Monoclinic Fe2Pt2Cu5Ni from first principles

This crystal was built from FePtNi3 (R3m; itself made from Ni by substitution) by replacing 83.3% of the Ni by Cu in an ordered pattern.

The geometry is from PBEsol (VASP, 500 eV cutoff) under symmetry constraints. Single-point runs followed with r2SCAN (VASP). Values from the machine-learned potential MACE-MPA-0 follow a separate relaxation.

Computing times, on virtual CPUs of a shared AMD EPYC server
Method | k-points | One run
PBEsol (VASP) | 11×7×3 | 3.1 min on 16 CPUs
r2SCAN (VASP) | 11×7×3 | 18 min on 16 CPUs
MACE-MPA-0 | n/a | under 1 s on 1 CPU
One run is the wall time to compute the 10-atom cell from scratch, at fixed geometry with those k-points, plus any analysis of its bands, orbitals and charges, which differs between methods.

The density of states is a broadened average over interpolated bands, and can be 20% or more from the value at the Fermi level itself. Bulk Fe2Pt2Cu5Ni was computed with parallel spins. At its relaxed geometry under PBEsol, one antiparallel start ends about 190 meV per magnetic atom higher, and no other order was tried.

Formation energy (eV/atom): PBEsol gives 0.021, MACE-MPA-0 gives 0.001
Spin moment per atom (μB): PBEsol gives 0.60, r2SCAN gives 0.64
Volume per atom (Å³): PBEsol gives 12.28, MACE-MPA-0 gives 12.98
Bulk modulus (GPa): MACE-MPA-0 gives 155
Density of states within 0.4 eV of E_F (states/eV per atom): PBEsol gives 0.68, r2SCAN gives 0.58

It has no band gap in PBEsol.

At 0 K, MACE-MPA-0 finds no imaginary vibration in a supercell of 80 atoms. In PBEsol it is unstable against its elements.

The crystal is monoclinic (Pm). Its primitive cell in extended XYZ format, in Å:
10
Lattice="2.6211 0 0 0 -4.5258 -0.0077 0 1.491 -10.3495" pbc="T T T"
Fe 1.311 -3.775 -2.17
Fe 0 -1.51 -2.161
Cu 0 -3.012 -4.211
Cu 1.311 -0.77 -4.195
Cu 0 -0.011 -6.183
Cu 1.311 0.748 -8.153
Cu 0 -1.532 -8.146
Ni 1.311 -2.274 -6.188
Pt 0 -0.001 -0.017
Pt 1.311 -2.265 -0.01